Computed properties of Ru3HgC (Pm-3m)

Ru3HgC was modelled from Fe3HgC (Pm-3m; itself made from Mn3ZnC by substitution) by replacing Fe by Ru.

Method
We optimised the atoms and lattice with plane-wave PBE in VASP, keeping the symmetry. For comparison we relaxed it with the machine-learned potential PET-OMat-S, LAK (VASP) and LDA (Quantum ESPRESSO).

Computing times, on virtual CPUs of a shared server
Method | k-points | One run
PBE (VASP) | 9×9×9 | not given
LDA (Quantum ESPRESSO) | 9×9×9 | 2.8 min on 2 CPUs
LAK (VASP) | 9×9×9 | not given
PET-OMat-S | n/a | under 1 s on 1 CPU
One run is the wall time to compute the 5-atom cell from scratch, at fixed geometry with those k-points, plus any analysis of its bands, orbitals and charges, which differs between methods.

The density of states is a broadened average over interpolated bands, and can be 20% or more from the value at the Fermi level itself. The formation energy's elemental references include diamond-cubic C. The spins were started parallel, and another order may lie lower.

Structure
data_Ru3HgC
_symmetry_space_group_name_H-M 'Pm-3m'
_symmetry_Int_Tables_number 221
_cell_length_a 4.105
_cell_length_b 4.105
_cell_length_c 4.105
_cell_angle_alpha 90
_cell_angle_beta 90
_cell_angle_gamma 90
loop_
_atom_site_label
_atom_site_fract_x
_atom_site_fract_y
_atom_site_fract_z
C1 0.5 0.5 0.5
Ru1 0 0.5 0.5
Hg1 0 0 0

Stability
At 0 K, PBE finds no imaginary vibration at the zone centre. In PBE it is unstable against its elements.

Properties
Property | Method and value
Formation energy (eV/atom) | PBE gives 0.383, PET-OMat-S gives 0.390
Spin moment per atom (μB) | PBE gives 0.15, LAK gives 0.55, LDA gives 0.00
Volume per atom (Å³) | PBE gives 13.84, PET-OMat-S gives 13.80
Bulk modulus (GPa) | PBE gives 231, PET-OMat-S gives 227
Density of states at E_F (states/eV per atom) | PBE gives 1.30, LAK gives 0.64, LDA gives 1.24
Shear modulus (GPa) | PBE gives 105, PET-OMat-S gives 111
Highest phonon at Γ (cm⁻¹) | PBE gives 437, PET-OMat-S gives 424

It has no band gap in PBE, and the states at the Fermi level are mainly Ru d.